Relaxed structures: Rb2PtS2

In Rb2PtS2, every S atom was replaced by Se or Te. Each began in the structure of Rb2PtS2, and the atoms and the lattice relaxed within its symmetry.

Rb2PtS2 (Immm), relaxed in r2SCAN (VASP):
{"group": "Immm", "cell": {"a": 3.651, "b": 7.329, "c": 9.886}, "sites": [["Pt", "2b", 0, 0.5, 0.5], ["Rb", "4i", 0, 0, 0.3082], ["S", "4g", 0, 0.2084, 0]]}

Rb2PtS2 (Immm), relaxed in WC (GPAW):
{"group": "Immm", "cell": {"a": 3.644, "b": 7.192, "c": 9.805}, "sites": [["Pt", "2b", 0, 0.5, 0.5], ["Rb", "4i", 0, 0, 0.3082], ["S", "4g", 0, 0.21, 0]]}

Rb2PtSe2 (Immm), relaxed in r2SCAN (VASP):
{"group": "Immm", "cell": {"a": 3.797, "b": 7.641, "c": 10.184}, "sites": [["Pt", "2b", 0, 0.5, 0.5], ["Rb", "4i", 0, 0, 0.3029], ["Se", "4g", 0, 0.2125, 0]]}

Rb2PtSe2 (Immm), relaxed in PBEsol (Quantum ESPRESSO):
{"group": "Immm", "cell": {"a": 3.785, "b": 7.471, "c": 10.085}, "sites": [["Pt", "2b", 0, 0.5, 0.5], ["Rb", "4i", 0, 0, 0.3024], ["Se", "4g", 0, 0.2142, 0]]}

Rb2PtTe2 (Immm), relaxed in PBEsol (Quantum ESPRESSO):
{"group": "Immm", "cell": {"a": 4.018, "b": 7.979, "c": 10.665}, "sites": [["Pt", "2b", 0, 0.5, 0.5], ["Rb", "4i", 0, 0, 0.2961], ["Te", "4g", 0, 0.2172, 0]]}

Rb2PtTe2 (Immm), relaxed in WC (GPAW):
{"group": "Immm", "cell": {"a": 4.001, "b": 7.987, "c": 10.696}, "sites": [["Pt", "2b", 0, 0.5, 0.5], ["Rb", "4i", 0, 0, 0.2969], ["Te", "4g", 0, 0.2158, 0]]}

Rb2PtSe2 (Immm), held on the lattice of Rb2PtS2, relaxed in r2SCAN (VASP):
{"group": "Immm", "cell": {"a": 3.651, "b": 7.329, "c": 9.885}, "sites": [["Pt", "2b", 0, 0.5, 0.5], ["Rb", "4i", 0, 0, 0.2997], ["Se", "4g", 0, 0.2248, 0]]}
